Computed properties of MoCu2Al (P63/mmc)

This crystal was derived from TiCu2Al (P63/mmc) by replacing Ti by Mo.

Structure relaxed by r2SCAN in our DFT code. Also run on that structure: the hybrid HSE06 (our DFT code). Relaxed separately: PBEsol (our DFT code).

Computing times, on virtual CPUs of a shared AMD EPYC server
Method | k-points | One run
r2SCAN (our DFT code) | 10×10×5 | 67 s on 1 CPU
PBEsol (our DFT code) | 10×10×5 | 52 s on 1 CPU
r2SCAN+D3(BJ)-ATM (our DFT code) | 10×10×5 | 54 s on 1 CPU
r2SCAN-L (VASP) | 10×10×5 | not given
HSE06 (our DFT code) | 8×8×4 | 74 s on 8 CPUs
HISS (our DFT code) | 8×8×4 | 70 s on 8 CPUs
One run is the wall time to compute the 8-atom cell from scratch, at fixed geometry with those k-points, plus any analysis of its bands, orbitals and charges, which differs between methods.

r2SCAN tends to overstate a metal's moments. HSE06 tends to make a metal's bands too wide and its moments too large, so a GGA is often nearer to measurement. The spins were started parallel, and another order may lie lower.

Property | Method and value
Formation energy (eV/atom) | r2SCAN gives 0.174, PBEsol gives 0.183
Spin moment per atom (μB) | r2SCAN gives 0.31, HSE06 gives 0.37, PBEsol gives 0.21
Volume per atom (Å³) | r2SCAN gives 13.73, PBEsol gives 13.51
Bulk modulus (GPa) | PBEsol gives 172

It has no band gap in r2SCAN, and the states at the Fermi level are mainly Mo d. It has none in HSE06 or HISS either. All-electron LDA (VWN) in the program FLEUR disagrees on the spin moment per atom, giving 0.03 μB. LDA in the program Quantum ESPRESSO disagrees on the spin moment per atom, giving 0.03 μB.

At 0 K, PBEsol finds no imaginary vibration at the zone centre, though the machine-learned potential SevenNet-0 finds it unstable against strain. In r2SCAN it is unstable against its elements.

The crystal is hexagonal (P63/mmc). Its primitive cell in extended XYZ format, in Å:
8
Lattice="4.0537 0 0 -2.0269 3.5106 0 0 0 7.7174" pbc="T T T"
Al 0 0 0
Al 0 0 3.859
Mo 0 2.34 1.929
Mo 2.027 1.17 5.788
Cu 0 2.34 4.579
Cu 2.027 1.17 3.138
Cu 2.027 1.17 0.721
Cu 0 2.34 6.997